Relaxed structures: WMo3S4Se4

One point defect at a time was put into WMo3S4Se4: S vacancy (site 2 of 4); Mo vacancy (site 1 of 3); Mo vacancy (site 3 of 3). The perfect cell has 36 atoms. Its lattice was held, and the atoms relaxed.

WMo3S4Se4 (P3m1), relaxed in r2SCAN+D3(BJ) (VASP):
{"group": "P3m1", "cell": {"a": 3.234, "c": 25.352}, "sites": [["Mo", "1a", 0, 0, 0.8692], ["Mo", "1b", "1/3", "2/3", 0.119], ["Mo", "1b", "1/3", "2/3", 0.6287], ["S", "1a", 0, 0, 0.059], ["S", "1a", 0, 0, 0.5683], ["S", "1a", 0, 0, 0.6893], ["S", "1b", "1/3", "2/3", 0.8093], ["Se", "1a", 0, 0, 0.1857], ["Se", "1b", "1/3", "2/3", 0.3119], ["Se", "1b", "1/3", "2/3", 0.4452], ["Se", "1b", "1/3", "2/3", 0.936], ["W", "1a", 0, 0, 0.3785]]}

A neutral S vacancy (site 2 of 4) in WMo3S4Se4 (P3m1), 36-atom cell, relaxed in r2SCAN+D3(BJ) (VASP):
{"group": "P31m", "cell": {"a": 5.602, "c": 25.352}, "sites": [["Mo", "1a", 0, 0, 0.3705], ["Mo", "1a", 0, 0, 0.8811], ["Mo", "2b", "1/3", "2/3", 0.3705], ["Mo", "2b", "1/3", "2/3", 0.8812], ["Mo", "3c", 0, 0.338, 0.1315], ["S", "2b", "1/3", "2/3", 0.1914], ["S", "3c", 0, 0.333, 0.31], ["S", "3c", 0, 0.3331, 0.9411], ["S", "3c", 0, 0.3334, 0.431], ["Se", "1a", 0, 0, 0.0679], ["Se", "1a", 0, 0, 0.5544], ["Se", "1a", 0, 0, 0.6877], ["Se", "2b", "1/3", "2/3", 0.0642], ["Se", "2b", "1/3", "2/3", 0.5544], ["Se", "2b", "1/3", "2/3", 0.6877], ["Se", "3c", 0, 0.3334, 0.8144], ["W", "3c", 0, 0.3333, 0.6211]]}

A neutral S vacancy (site 2 of 4) in WMo3S4Se4 (P3m1), 36-atom cell, relaxed in PBE+D3(BJ) (VASP):
{"group": "P31m", "cell": {"a": 5.565, "c": 24.816}, "sites": [["Mo", "1a", 0, 0, 0.371], ["Mo", "1a", 0, 0, 0.881], ["Mo", "2b", "1/3", "2/3", 0.371], ["Mo", "2b", "1/3", "2/3", 0.8811], ["Mo", "3c", 0, 0.3369, 0.1315], ["S", "2b", "1/3", "2/3", 0.1931], ["S", "3c", 0, 0.333, 0.9427], ["S", "3c", 0, 0.3331, 0.3087], ["S", "3c", 0, 0.3333, 0.4332], ["Se", "1a", 0, 0, 0.0653], ["Se", "1a", 0, 0, 0.5522], ["Se", "1a", 0, 0, 0.6903], ["Se", "2b", "1/3", "2/3", 0.0622], ["Se", "2b", "1/3", "2/3", 0.5522], ["Se", "2b", "1/3", "2/3", 0.6903], ["Se", "3c", 0, 0.3335, 0.8121], ["W", "3c", 0, 0.3333, 0.6213]]}

A neutral Mo vacancy (site 1 of 3) in WMo3S4Se4 (P3m1), 36-atom cell, spin-polarized, relaxed in r2SCAN+D3(BJ) (VASP):
{"group": "P31m", "cell": {"a": 5.602, "c": 25.352}, "sites": [["Mo", "2b", "1/3", "2/3", 0.1379], ["Mo", "3c", 0, 0.6665, 0.3698], ["Mo", "3c", 0, 0.6667, 0.8806], ["S", "1a", 0, 0, 0.3095], ["S", "1a", 0, 0, 0.4303], ["S", "1a", 0, 0, 0.9408], ["S", "2b", "1/3", "2/3", 0.3093], ["S", "2b", "1/3", "2/3", 0.4303], ["S", "2b", "1/3", "2/3", 0.9405], ["S", "3c", 0, 0.6615, 0.1923], ["Se", "1a", 0, 0, 0.8139], ["Se", "2b", "1/3", "2/3", 0.8138], ["Se", "3c", 0, 0.6489, 0.0666], ["Se", "3c", 0, 0.6667, 0.5537], ["Se", "3c", 0, 0.6667, 0.687], ["W", "1a", 0, 0, 0.6203], ["W", "2b", "1/3", "2/3", 0.6203]]}

A neutral Mo vacancy (site 1 of 3) in WMo3S4Se4 (P3m1), 36-atom cell, spin-polarized, relaxed in PBE+D3(BJ) (VASP):
{"group": "P31m", "cell": {"a": 5.565, "c": 24.816}, "sites": [["Mo", "2b", "1/3", "2/3", 0.1379], ["Mo", "3c", 0, 0.6663, 0.3702], ["Mo", "3c", 0, 0.6666, 0.8804], ["S", "1a", 0, 0, 0.3081], ["S", "1a", 0, 0, 0.4324], ["S", "1a", 0, 0, 0.9423], ["S", "2b", "1/3", "2/3", 0.3078], ["S", "2b", "1/3", "2/3", 0.4324], ["S", "2b", "1/3", "2/3", 0.942], ["S", "3c", 0, 0.6647, 0.1939], ["Se", "1a", 0, 0, 0.8115], ["Se", "2b", "1/3", "2/3", 0.8114], ["Se", "3c", 0, 0.6593, 0.0648], ["Se", "3c", 0, 0.6667, 0.5514], ["Se", "3c", 0, 0.6667, 0.6895], ["W", "1a", 0, 0, 0.6204], ["W", "2b", "1/3", "2/3", 0.6204]]}

A neutral Mo vacancy (site 3 of 3) in WMo3S4Se4 (P3m1), 36-atom cell, spin-polarized, relaxed in r2SCAN+D3(BJ) (VASP):
{"group": "P31m", "cell": {"a": 5.602, "c": 25.352}, "sites": [["Mo", "1a", 0, 0, 0.3697], ["Mo", "2b", "1/3", "2/3", 0.3697], ["Mo", "2b", "1/3", "2/3", 0.8888], ["Mo", "3c", 0, 0.3336, 0.1295], ["S", "1a", 0, 0, 0.1893], ["S", "2b", "1/3", "2/3", 0.1894], ["S", "3c", 0, 0.3333, 0.4302], ["S", "3c", 0, 0.3333, 0.3093], ["S", "3c", 0, 0.3395, 0.9435], ["Se", "1a", 0, 0, 0.0628], ["Se", "1a", 0, 0, 0.554], ["Se", "1a", 0, 0, 0.6875], ["Se", "2b", "1/3", "2/3", 0.0626], ["Se", "2b", "1/3", "2/3", 0.554], ["Se", "2b", "1/3", "2/3", 0.6873], ["Se", "3c", 0, 0.3501, 0.8176], ["W", "3c", 0, 0.3333, 0.6206]]}

A neutral Mo vacancy (site 3 of 3) in WMo3S4Se4 (P3m1), 36-atom cell, spin-polarized, relaxed in PBE+D3(BJ) (VASP):
{"group": "P31m", "cell": {"a": 5.565, "c": 24.816}, "sites": [["Mo", "1a", 0, 0, 0.3699], ["Mo", "2b", "1/3", "2/3", 0.3699], ["Mo", "2b", "1/3", "2/3", 0.8886], ["Mo", "3c", 0, 0.3338, 0.1294], ["S", "1a", 0, 0, 0.1909], ["S", "2b", "1/3", "2/3", 0.191], ["S", "3c", 0, 0.3333, 0.4321], ["S", "3c", 0, 0.3333, 0.3077], ["S", "3c", 0, 0.3369, 0.9452], ["Se", "1a", 0, 0, 0.0606], ["Se", "1a", 0, 0, 0.5517], ["Se", "1a", 0, 0, 0.69], ["Se", "2b", "1/3", "2/3", 0.0603], ["Se", "2b", "1/3", "2/3", 0.5517], ["Se", "2b", "1/3", "2/3", 0.6899], ["Se", "3c", 0, 0.3392, 0.8159], ["W", "3c", 0, 0.3334, 0.6207]]}
